Tetragonal Rh4TiAl5 from first principles

Rh4TiAl5 was modelled from Rh4CuAl5 (P4/mmm) by replacing Cu by Ti.

Structure relaxed by r2SCAN in our DFT code. Also run on that structure: the hybrid HSE06 (our DFT code). Relaxed separately: PBEsol (our DFT code).

Computing times, on virtual CPUs of a shared AMD EPYC server
Method | k-points | One run
r2SCAN (our DFT code) | 10×10×2 | 60 s on 1 CPU
PBEsol (our DFT code) | 10×10×2 | 26 s on 1 CPU
revTPSS (VASP) | 10×10×2 | not given
HSE06 (our DFT code) | 10×10×2 | 66 s on 4 CPUs
One run is the wall time to compute the 10-atom cell from scratch, at fixed geometry with those k-points, plus any analysis of its bands, orbitals and charges, which differs between methods.

The resistivity is only the part that phonons cause in a perfect, ordered crystal, by the Boltzmann equation with harmonic phonons and no thermal expansion. In tests, half of 74 compounds measured 1.1 to 2 times r2SCAN's value, or 1.2 to 2.1 times PBEsol's, in part from their defects. A quarter measured more, carbides often several times as much, and a few about a third less than was computed. The mean over directions is the inverse of the mean conductivity, and is near a polycrystal's value. HSE06 tends to make a metal's bands too wide and its moments too large, so a GGA is often nearer to measurement. The density of states is a broadened average over interpolated bands, and can be 20% or more from the value at the Fermi level itself.

The crystal is tetragonal, P4/mmm (No. 123), with a = 2.956 Å, c = 15.790 Å. Its sites are Al 1d (1/2, 1/2, 1/2), 2h (1/2, 1/2, 0.1192), 2h (1/2, 1/2, 0.3087); Ti 1a (0, 0, 0); Rh 2g (0, 0, 0.2150), 2g (0, 0, 0.4052).

Property | Method and value
Formation energy (eV/atom) | r2SCAN gives −1.019, PBEsol gives −0.949
Volume per atom (Å³) | r2SCAN gives 13.80, PBEsol gives 13.69
Resistivity from phonons at 300 K (mean over directions), in μΩ cm | r2SCAN gives 16.1, PBEsol gives 15.9
Bulk modulus (GPa) | PBEsol gives 181
Density of states at E_F (states/eV per atom) | r2SCAN gives 0.32, HSE06 gives 0.24, PBEsol gives 0.34
Shear modulus (GPa) | PBEsol gives 95

It has no band gap in r2SCAN, and the states at the Fermi level are mainly Rh d and Ti d. It has none in HSE06 either.

At 0 K, r2SCAN finds no imaginary vibration in a supercell of 320 atoms.